Computed properties of Fe3CoS4 (I-42m)

This crystal was derived from FeS (Cmce) by replacing 25% of the Fe by Co in an ordered pattern.

Method
r2SCAN+D3(BJ): meta-GGA DFT (our DFT code), gave the structure
HSE06+D3(BJ): hybrid DFT (our DFT code), relaxed for itself
rVV10: plane-wave DFT (our DFT code), relaxed for itself

Computing times, on virtual CPUs of a shared AMD EPYC server
Method | k-points | One run
r2SCAN+D3(BJ) (our DFT code) | 9×9×9 | 85 s on 1 CPU
rVV10 (our DFT code) | 9×9×9 | 57 s on 1 CPU
HSE06+D3(BJ) (our DFT code) | 7×7×7 | 67 s on 6 CPUs
PBEsol+DMFT (w2dynamics) | 8×8×8 | not given
One run is the wall time to compute the 8-atom cell from scratch, at fixed geometry with those k-points, plus any analysis of its bands, orbitals and charges, which differs between methods. DMFT's k-points and times are for primitive cells, which can have fewer atoms, and one run covers its bands and all the iterations of its loop.

The properties listed below are for a state with no moment on Co or Fe. The formation energy's elemental references include the S8 molecule. HSE06+D3(BJ) (our DFT code): In tests on layered crystals, this functional made a layer's own lattice about 1% too small, and put the layers about 3% too close. HSE06+D3(BJ) tends to make a metal's bands too wide and its moments too large, so a GGA is often nearer to measurement. The density of states is a broadened average over interpolated bands, and can be 20% or more from the value at the Fermi level itself.

Structure
The crystal is tetragonal (I-42m). Its primitive cell in fractional coordinates:
a, b, c = 5.015, 5.015, 6.105 Å; α, β, γ = 114.25°, 114.25°, 90°
S 0.3819 0.6319 0.2576
S 0.8757 0.1257 0.2576
S 0.1181 0.8743 0.7424
S 0.6243 0.3681 0.7424
Co 0.25 0.5 0.5
Fe 0.75 0 0.5
Fe 0.25 0 0.5
Fe 0.75 0.5 0.5

Properties
Method | Formation energy (eV/atom) | Volume per atom (Å³) | Bulk modulus (GPa) | Density of states within 0.4 eV of E_F (states/eV per atom)
r2SCAN+D3(BJ) | −0.423 | 15.63 | n/a | 0.40
HSE06+D3(BJ) | −0.030 | 14.59 | 71 | 0.22
rVV10 | −0.567 | 16.33 | 54 | 0.48

It has no band gap in r2SCAN+D3(BJ), and the states at the Fermi level are mainly Fe d and S p. It has none in HSE06+D3(BJ) either. The hybrid HSE06+D3(BJ) in the program VASP has no result, as it failed a test of convergence. Dynamical mean-field theory (PBEsol+DMFT in w2dynamics; U = 7.3 eV and J = 0.88 eV on Co d; U = 6.6 eV and J = 0.82 eV on Fe d; a static U of 3 eV on S p) describes the paramagnet at 600 K. Such results depend on U and J, and some true Mott insulators stay metals. The paramagnet is a Fermi liquid. It has a mass enhancement of 1.4 and no large unscreened d moment.

Stability
At 0 K, r2SCAN+D3(BJ) finds no imaginary vibration at the zone centre. Its r2SCAN+D3(BJ) energy of mixing from FeS and CoS in the P4/nmm structure is −31 meV/atom.